SrPdZn2 (R3m)

SrPdZn2 was built from SrIrZn2 (R3m) by replacing Ir by Pd.

Method
Structure relaxed by r2SCAN in our DFT code. Relaxed separately: PBEsol (our DFT code).

Computing times, on virtual CPUs of a shared AMD EPYC server
Method | k-points | One run
r2SCAN (our DFT code) | 10×10×10 | 63 s on 1 CPU
PBEsol (our DFT code) | 10×10×10 | 49 s on 1 CPU
TM (VASP) | 10×10×10 | not given
One run is the wall time to compute the 4-atom cell from scratch, at fixed geometry with those k-points, plus any analysis of its bands, orbitals and charges, which differs between methods.

The plasma energy is the unscreened one, from the bands' slopes on the Fermi surface, which was sampled on a fine grid of its own, and not on the k-mesh. It is not the plasmon's energy, which is shifted by transitions between bands. Among metals that have been measured, Drude fits to optical data mostly come within 10% of such values for simple and noble metals. They are up to about 40% lower for transition metals and their compounds, and lower still for strongly correlated ones. The mean over directions is a root mean square, and can be far from the value in any one direction: here the values in the basal plane and along c differ by a factor of up to 1.9. The resistivity is only the part that phonons cause in a perfect, ordered crystal, by the Boltzmann equation with harmonic phonons and no thermal expansion. In tests, half of 74 compounds measured 1.1 to 2 times r2SCAN's value, or 1.2 to 2.1 times PBEsol's, in part from their defects. A quarter measured more, carbides often several times as much, and a few about a third less than was computed. The mean over directions is the inverse of the mean conductivity, and is near a polycrystal's value.

Structure
The crystal is trigonal (R3m). Its primitive cell in extended XYZ format, in Å:
4
Lattice="2.2035 3.8166 0 -2.2035 3.8166 0 0 -2.5444 5.3576" pbc="T T T"
Zn 0 2.544 2.423
Zn 0 0 3.01
Sr 0 5.089 5.31
Pd 0 5.089 2.241

Properties
Method | Formation energy (eV/atom) | Volume per atom (Å³) | Resistivity from phonons at 300 K (mean over directions), in μΩ cm | Drude plasma energy (mean over directions), in eV
r2SCAN | −0.482 | 22.53 | 18.2 | 5.70
PBEsol | −0.429 | 21.93 | 16.6 | 5.66

It has no band gap in r2SCAN.

Stability
At 0 K, r2SCAN finds no imaginary vibration in a supercell of 256 atoms.